Relaxed structures: KFe2As2

Films of KFe2As2 with (101) faces were cut to different thicknesses. Each has the bulk's composition, and bare surfaces. Indices refer to the conventional cell of the ordered crystal (I4/mmm). The in-plane lattice was held at the bulk's, and all atoms relaxed.

KFe2As2 (I4/mmm), spin-polarized, relaxed in PBEsol (GPAW):
{"group": "I4/mmm", "cell": {"a": 3.682, "c": 13.934}, "sites": [["As", "4e", 0, 0, 0.3514], ["Fe", "4d", 0, 0.5, 0.25], ["K", "2a", 0, 0, 0]]}

The (101) surface of KFe2As2 (I4/mmm), 3.6 Å film, spin-polarized, relaxed in PBEsol (GPAW):
5
Lattice="3.6832 0 0 -1.8416 7.2055 0 0 0 15.496" pbc="T T F"
As 1.842 1.48 6.418
Fe 0 2.744 7.002
K 1.842 6.253 7.748
Fe 1.842 2.555 8.494
As 0 3.819 9.078

The (101) surface of KFe2As2 (I4/mmm), 7.1 Å film, spin-polarized, relaxed in PBEsol (GPAW):
10
Lattice="3.6832 0 0 -1.8416 7.2055 0 0 0 19.0607" pbc="T T F"
As 1.842 1.549 6.457
Fe 0 2.721 7.112
K 1.842 6.233 7.497
Fe 1.842 2.449 8.672
As 0 3.854 9.134
As 1.842 0.493 9.927
Fe 0 1.897 10.389
K 1.842 5.319 11.564
Fe 1.842 1.626 11.949
As 0 2.798 12.604
